Relaxed structures: Ta3Nb5N8

In Ta3Nb5N8, one Nb atom in 10 (site 1 of 5) was replaced by V, Zr or Bi. All runs used one cell of 32 atoms, in which the atoms and the lattice relaxed.

V substituting for Nb (site 1 of 5) in Ta3Nb5N8 (Pm), 1 in 10, relaxed in PBEsol:
32
Lattice="-5.096 5.5034 -0.0005 -5.096 -5.5034 -0.0005 5.0966 0 5.8895" pbc="T T T"
N -5.098 -4.132 0.025
N -5.1 -1.371 0.018
Nb -6.809 0 0.013
N -5.1 1.371 0.018
N -5.098 4.132 0.025
N -2.536 -4.146 1.513
Ta -5.948 -2.741 1.473
N -2.553 -1.379 1.481
Ta -4.258 0 1.482
Ta 0.871 0 1.474
N -2.553 1.379 1.481
Ta -5.948 2.741 1.473
N -2.536 4.146 1.513
Ta -3.391 -2.757 2.948
N -5.114 -1.358 2.923
N 0.015 -1.38 2.924
V -6.794 0 2.945
Nb -1.696 0 2.948
N -5.114 1.358 2.923
N 0.015 1.38 2.924
Ta -3.391 2.757 2.948
N -2.535 -4.147 4.373
Nb -0.848 -2.762 4.417
N -2.555 -1.38 4.407
Nb -4.263 0 4.407
Nb 0.868 0 4.414
N -2.555 1.38 4.407
Nb -0.848 2.762 4.417
N -2.535 4.147 4.373
Nb 1.7 -2.751 5.886
Nb 3.384 0 5.865
Nb 1.7 2.751 5.886

Zr substituting for Nb (site 1 of 5) in Ta3Nb5N8 (Pm), 1 in 10, relaxed in PBEsol:
32
Lattice="-5.1359 5.519 0.0005 -5.1359 -5.519 0.0005 5.1353 0 5.9316" pbc="T T T"
N -5.143 -4.14 0.021
N -5.14 -1.379 0.025
Nb -1.718 0 0.013
N -5.14 1.379 0.025
N -5.143 4.14 0.021
N -2.588 -4.116 1.465
Ta -5.994 -2.758 1.483
N -2.57 -1.387 1.498
Ta -4.265 0 1.475
Ta 0.848 0 1.477
N -2.57 1.387 1.498
Ta -5.994 2.758 1.483
N -2.588 4.116 1.465
N -5.09 -1.405 2.944
N 0.009 -1.384 2.942
N -5.09 1.405 2.944
N 0.009 1.384 2.942
Ta -3.416 -2.766 2.97
Zr -6.843 0 2.972
Nb -1.71 0 2.969
Ta -3.416 2.766 2.97
Nb -0.855 -2.759 4.449
N -2.571 -1.386 4.433
N -2.571 1.386 4.433
Nb -0.855 2.759 4.449
N 2.546 -1.405 4.469
Nb -4.268 0 4.457
Nb 0.843 0 4.453
N 2.546 1.405 4.469
Nb 1.704 -2.761 5.929
Nb -1.717 0 5.913
Nb 1.704 2.761 5.929

Bi substituting for Nb (site 1 of 5) in Ta3Nb5N8 (Pm), 1 in 10, relaxed in PBEsol:
32
Lattice="-5.1656 5.5839 0.002 -5.1656 -5.5839 0.002 5.1632 0 5.9561" pbc="T T T"
N -5.192 -4.199 0.017
N -5.187 -1.385 0.037
Nb -1.732 0 0.03
N -5.187 1.385 0.037
N -5.192 4.199 0.017
N -2.652 -4.104 1.369
N -2.652 4.104 1.369
Ta -6.025 -2.798 1.483
N -2.581 -1.399 1.511
Ta -4.281 0 1.488
Ta 0.856 0 1.482
N -2.581 1.399 1.511
Ta -6.025 2.798 1.483
Ta -3.422 -2.833 2.981
N -4.995 -1.507 2.952
N 0.017 -1.388 2.954
Bi -6.87 0 3.003
Nb -1.72 0 2.984
N 0.017 1.388 2.954
N -4.995 1.507 2.952
Ta -3.422 2.833 2.981
N -2.584 -1.396 4.447
N -2.584 1.396 4.447
Nb -0.86 -2.785 4.476
Nb -4.285 0 4.475
Nb 0.85 0 4.473
Nb -0.86 2.785 4.476
N 2.504 -1.488 4.59
N 2.504 1.488 4.59
Nb -1.734 0 5.927
Nb 1.676 -2.796 5.955
Nb 1.676 2.796 5.955
